Relaxed structures: Al7P5As2

One point defect at a time was put into Al7P5As2: Al vacancy (site 5 of 7); As vacancy (site 1 of 2); Al interstitial. The perfect cell has 56 atoms. Its lattice was held, and the atoms relaxed.

A neutral Al vacancy (site 5 of 7) in Al7P5As2 (R3m), 56-atom cell, spin-polarized, relaxed in r2SCAN:
{"group": "R3m", "cell": {"a": 7.827, "c": 67.118}, "sites": [["Al", "3a", 0, 0, 0.1447], ["Al", "3a", 0, 0, 0.2857], ["Al", "3a", 0, 0, 0.4287], ["Al", "3a", 0, 0, 0.5718], ["Al", "3a", 0, 0, 0.7125], ["Al", "3a", 0, 0, 0.9989], ["Al", "9b", 0, 0.5, 0.2853], ["Al", "9b", 0.0001, 0.5, 0.7124], ["Al", "9b", 0.0013, 0.5007, 0.1449], ["Al", "9b", 0.1668, 0.3337, 0.7619], ["Al", "9b", 0.1669, 0.3338, 0.3323], ["Al", "9b", 0.1671, 0.3342, 0.905], ["Al", "9b", 0.1679, 0.3358, 0.1912], ["As", "3a", 0, 0, 0.1082], ["As", "3a", 0, 0, 0.3921], ["As", "9b", 0.1667, 0.3334, 0.7254], ["As", "9b", 0.167, 0.334, 0.4415], ["P", "3a", 0, 0, 0.2505], ["P", "3a", 0, 0, 0.5364], ["P", "3a", 0, 0, 0.6772], ["P", "3a", 0, 0, 0.8216], ["P", "3a", 0, 0, 0.9635], ["P", "9b", 0.1667, 0.3333, 0.0105], ["P", "9b", 0.1667, 0.3334, 0.156], ["P", "9b", 0.1667, 0.3334, 0.5833], ["P", "9b", 0.167, 0.3341, 0.297], ["P", "9b", 0.1726, 0.3452, 0.8699]]}

A neutral Al vacancy (site 5 of 7) in Al7P5As2 (R3m), 56-atom cell, spin-polarized, relaxed in PBEsol:
{"group": "R3m", "cell": {"a": 7.818, "c": 67.026}, "sites": [["Al", "3a", 0, 0, 0.0013], ["Al", "3a", 0, 0, 0.2878], ["Al", "3a", 0, 0, 0.4284], ["Al", "3a", 0, 0, 0.5708], ["Al", "3a", 0, 0, 0.7147], ["Al", "3a", 0, 0, 0.8549], ["Al", "9b", 0.0001, 0.5001, 0.7149], ["Al", "9b", 0.0002, 0.5001, 0.4288], ["Al", "9b", 0.0002, 0.5001, 0.0013], ["Al", "9b", 0.0006, 0.5003, 0.2877], ["Al", "9b", 0.0013, 0.5007, 0.1421], ["Al", "9b", 0.0062, 0.5031, 0.8543], ["Al", "9b", 0.1668, 0.3336, 0.9047], ["As", "3a", 0, 0, 0.6075], ["As", "3a", 0, 0, 0.8916], ["As", "9b", 0.0018, 0.5009, 0.8913], ["As", "9b", 0.1667, 0.3334, 0.9412], ["P", "3a", 0, 0, 0.0366], ["P", "3a", 0, 0, 0.1752], ["P", "3a", 0, 0, 0.323], ["P", "3a", 0, 0, 0.4638], ["P", "3a", 0, 0, 0.7499], ["P", "9b", 0.0003, 0.5001, 0.323], ["P", "9b", 0.0003, 0.5002, 0.7503], ["P", "9b", 0.0005, 0.5003, 0.0366], ["P", "9b", 0.0008, 0.5004, 0.1774], ["P", "9b", 0.0052, 0.5026, 0.4639]]}

A neutral As vacancy (site 1 of 2) in Al7P5As2 (R3m), 56-atom cell, spin-polarized, relaxed in r2SCAN:
{"group": "R3m", "cell": {"a": 7.827, "c": 67.118}, "sites": [["Al", "3a", 0, 0, 0.0721], ["Al", "3a", 0, 0, 0.2127], ["Al", "3a", 0, 0, 0.357], ["Al", "3a", 0, 0, 0.5011], ["Al", "3a", 0, 0, 0.6444], ["Al", "3a", 0, 0, 0.7854], ["Al", "3a", 0, 0, 0.9218], ["Al", "9b", 0.001, 0.5005, 0.0716], ["Al", "9b", 0.0012, 0.5006, 0.4995], ["Al", "9b", 0.0024, 0.5012, 0.9287], ["Al", "9b", 0.0049, 0.5025, 0.6434], ["Al", "9b", 0.1671, 0.3341, 0.6913], ["Al", "9b", 0.1674, 0.3349, 0.1193], ["Al", "9b", 0.1748, 0.3497, 0.5477], ["As", "3a", 0, 0, 0.6079], ["As", "9b", 0.0005, 0.5003, 0.8924], ["As", "9b", 0.0126, 0.5063, 0.6065], ["P", "3a", 0, 0, 0.0365], ["P", "3a", 0, 0, 0.1774], ["P", "3a", 0, 0, 0.3211], ["P", "3a", 0, 0, 0.465], ["P", "3a", 0, 0, 0.7498], ["P", "9b", 0.0009, 0.5005, 0.464], ["P", "9b", 0.0014, 0.5007, 0.036], ["P", "9b", 0.167, 0.3341, 0.6558], ["P", "9b", 0.1671, 0.3343, 0.0837], ["P", "9b", 0.1693, 0.3386, 0.512]]}

A neutral As vacancy (site 1 of 2) in Al7P5As2 (R3m), 56-atom cell, spin-polarized, relaxed in PBEsol:
{"group": "R3m", "cell": {"a": 7.818, "c": 67.026}, "sites": [["Al", "3a", 0, 0, 0.0796], ["Al", "3a", 0, 0, 0.2147], ["Al", "3a", 0, 0, 0.3556], ["Al", "3a", 0, 0, 0.4985], ["Al", "3a", 0, 0, 0.6433], ["Al", "3a", 0, 0, 0.7873], ["Al", "3a", 0, 0, 0.9278], ["Al", "9b", 0.001, 0.5005, 0.642], ["Al", "9b", 0.0021, 0.501, 0.214], ["Al", "9b", 0.0208, 0.5104, 0.7853], ["Al", "9b", 0.1674, 0.3347, 0.2617], ["Al", "9b", 0.1674, 0.3348, 0.8338], ["Al", "9b", 0.1684, 0.3368, 0.4045], ["Al", "9b", 0.1697, 0.3393, 0.6901], ["As", "3a", 0, 0, 0.392], ["As", "9b", 0, 0.5, 0.1076], ["As", "9b", 0.1751, 0.3501, 0.7271], ["P", "3a", 0, 0, 0.2503], ["P", "3a", 0, 0, 0.5346], ["P", "3a", 0, 0, 0.6793], ["P", "3a", 0, 0, 0.8227], ["P", "3a", 0, 0, 0.9633], ["P", "9b", 0.0009, 0.5005, 0.6775], ["P", "9b", 0.0013, 0.5006, 0.2496], ["P", "9b", 0.0062, 0.5031, 0.8211], ["P", "9b", 0.1672, 0.3345, 0.8693], ["P", "9b", 0.1676, 0.3353, 0.2974]]}

A neutral Al interstitial in Al7P5As2 (R3m), 56-atom cell, spin-polarized, relaxed in r2SCAN:
{"group": "R3m", "cell": {"a": 7.827, "c": 67.118}, "sites": [["Al", "3a", 0, 0, 0.0046], ["Al", "3a", 0, 0, 0.1487], ["Al", "3a", 0, 0, 0.2911], ["Al", "3a", 0, 0, 0.4341], ["Al", "3a", 0, 0, 0.5064], ["Al", "3a", 0, 0, 0.5791], ["Al", "3a", 0, 0, 0.7176], ["Al", "3a", 0, 0, 0.8642], ["Al", "9b", 0.0003, 0.5001, 0.0045], ["Al", "9b", 0.0003, 0.5001, 0.578], ["Al", "9b", 0.0014, 0.5007, 0.4336], ["Al", "9b", 0.0125, 0.5062, 0.8646], ["Al", "9b", 0.1668, 0.3335, 0.6247], ["Al", "9b", 0.167, 0.334, 0.0512], ["Al", "9b", 0.1708, 0.3416, 0.483], ["As", "3a", 0, 0, 0.1126], ["As", "3a", 0, 0, 0.3977], ["As", "9b", 0.0008, 0.5004, 0.3973], ["As", "9b", 0.167, 0.334, 0.4468], ["P", "3a", 0, 0, 0.2557], ["P", "3a", 0, 0, 0.5424], ["P", "3a", 0, 0, 0.6824], ["P", "3a", 0, 0, 0.8289], ["P", "3a", 0, 0, 0.9694], ["P", "9b", 0.0004, 0.5002, 0.9692], ["P", "9b", 0.0032, 0.5016, 0.5425], ["P", "9b", 0.0043, 0.5022, 0.8285], ["P", "9b", 0.1668, 0.3336, 0.016], ["P", "9b", 0.1672, 0.3344, 0.5893]]}

A neutral Al interstitial in Al7P5As2 (R3m), 56-atom cell, spin-polarized, relaxed in PBEsol:
{"group": "R3m", "cell": {"a": 7.818, "c": 67.026}, "sites": [["Al", "3a", 0, 0, 0.1357], ["Al", "3a", 0, 0, 0.2826], ["Al", "3a", 0, 0, 0.4207], ["Al", "3a", 0, 0, 0.4932], ["Al", "3a", 0, 0, 0.5659], ["Al", "3a", 0, 0, 0.7089], ["Al", "3a", 0, 0, 0.8513], ["Al", "3a", 0, 0, 0.9955], ["Al", "9b", 0.0002, 0.5001, 0.4219], ["Al", "9b", 0.0003, 0.5002, 0.7086], ["Al", "9b", 0.0008, 0.5004, 0.2823], ["Al", "9b", 0.0094, 0.5047, 0.8503], ["Al", "9b", 0.1667, 0.3335, 0.3289], ["Al", "9b", 0.1676, 0.3351, 0.8998], ["Al", "9b", 0.1729, 0.3458, 0.4685], ["As", "3a", 0, 0, 0.6024], ["As", "3a", 0, 0, 0.8875], ["As", "9b", 0.0006, 0.5003, 0.8864], ["As", "9b", 0.1671, 0.3342, 0.9361], ["P", "3a", 0, 0, 0.0307], ["P", "3a", 0, 0, 0.1709], ["P", "3a", 0, 0, 0.3178], ["P", "3a", 0, 0, 0.4573], ["P", "3a", 0, 0, 0.7443], ["P", "9b", 0.0003, 0.5002, 0.3175], ["P", "9b", 0.0014, 0.5007, 0.7441], ["P", "9b", 0.1669, 0.3338, 0.3642], ["P", "9b", 0.1684, 0.3368, 0.7907], ["P", "9b", 0.1688, 0.3377, 0.5047]]}
